Relaxed structures from a DFT study of Ge (Fd-3m) with C on 1.56% of the Ge sites (6.8×10²⁰ cm⁻³); periodic array of neutral dopants, at the undoped r2SCAN lattice

They can include metastable forms, forms that only their symmetry keeps from distorting, and reference structures, such as a clean host or a free molecule. Many lattices were held, and may come from another functional.

A doped cell (1 C and 63 Ge atoms), relaxed in r2SCAN on the undoped crystal's lattice:
64
Lattice="11.353 0 0 0 11.353 0 0 0 11.353" pbc="T T T"
Ge 0.649 0.723 0.646
Ge 6.452 0.702 0.645
Ge 9.237 3.487 0.645
Ge 9.215 9.29 0.644
Ge 3.555 3.549 0.706
Ge 0.709 6.394 0.707
Ge 6.389 6.382 0.706
Ge 3.543 9.229 0.706
Ge 5.001 2.127 2.095
Ge 10.647 2.134 2.127
Ge 7.813 4.938 2.094
Ge 2.13 4.969 2.128
Ge 4.966 7.806 2.127
Ge 10.641 7.84 2.095
Ge 7.804 10.642 2.128
Ge 2.1 10.651 2.095
Ge 3.549 0.713 3.547
Ge 9.226 0.711 3.546
Ge 6.39 3.55 3.539
Ge 3.549 6.387 3.545
Ge 9.227 6.389 3.546
Ge 0.709 9.229 3.539
Ge 0.709 3.548 3.552
Ge 6.387 9.226 3.552
Ge 2.097 2.128 4.999
Ge 7.804 2.134 4.966
Ge 10.641 4.937 4.998
Ge 4.967 4.97 4.963
Ge 2.131 7.807 4.962
Ge 7.811 7.839 4.998
Ge 5 10.649 4.997
Ge 10.648 10.643 4.966
Ge 0.648 0.701 6.448
Ge 6.452 0.72 6.448
Ge 3.544 3.549 6.386
Ge 9.215 3.488 6.449
Ge 0.71 6.383 6.386
Ge 6.388 6.393 6.384
Ge 3.555 9.226 6.384
Ge 9.234 9.292 6.448
Ge 4.971 2.134 7.8
Ge 2.1 4.938 7.809
Ge 7.803 4.97 7.801
Ge 5.001 7.838 7.806
Ge 10.647 7.81 7.799
Ge 2.131 10.642 7.8
Ge 10.451 1.937 7.999
Ge 8.002 10.842 8
Ge 3.55 0.711 9.221
C 9.228 0.712 9.224
Ge 0.648 3.488 9.233
Ge 6.451 3.487 9.212
Ge 3.549 6.389 9.222
Ge 9.227 6.389 9.22
Ge 0.648 9.29 9.212
Ge 6.451 9.291 9.23
Ge 8.003 1.938 10.447
Ge 10.452 10.841 10.449
Ge 2.13 2.134 10.644
Ge 5.001 4.938 10.638
Ge 10.647 4.97 10.645
Ge 2.098 7.839 10.638
Ge 7.804 7.808 10.643
Ge 4.969 10.643 10.644
